Orthorhombic CuAlNBr from first principles

The starting structure is that of CuGaSe2 (I-42d), with Ga replaced by Al and Se replaced by equal parts of N and Br in one ordered arrangement.

Method
VASP relaxed the cell in PBEsol, with PBE PAW potentials (N, Al, Cu, Br), a 520 eV cutoff, Gaussian smearing of 0.02 eV. A copy was also relaxed with the machine-learned potential PET-MAD-S 1.6.

Computing times, on virtual CPUs of a shared server
Method | k-points | One run
PBEsol (VASP) | 7×7×7 | 4.5 min on 2 CPUs
PET-MAD-S 1.6 | n/a | under 1 s on 1 CPU
One run is the wall time to compute the 8-atom cell from scratch, at fixed geometry with those k-points, plus any analysis of its bands, orbitals and charges, which differs between methods.

The formation energy's elemental references include the Br2 molecule.

Structure
{"space_group": "I212121 (No. 24)", "abc_angstrom": [4.837, 4.894, 10.959], "angles": [90, 90, 90], "sites": [["N", "4a", 0.7056, 0, 0.25], ["Al", "4c", 0, 0.25, 0.8347], ["Cu", "4c", 0, 0.25, 0.2808], ["Br", "4b", 0.25, 0.9988, 0]]}

Al has 2 Br at 2.50 and 2 N at 1.83 Å.

Properties
Property | Method and value
Band gap (eV) | PBEsol gives 0.24
Formation energy (eV/atom) | PBEsol gives −0.585, PET-MAD-S 1.6 gives −0.662
Volume per atom (Å³) | PBEsol gives 16.21, PET-MAD-S 1.6 gives 16.32
Bulk modulus (GPa) | PET-MAD-S 1.6 gives 88

Stability
At 0 K, PET-MAD-S 1.6 finds no imaginary vibration in a supercell of 64 atoms.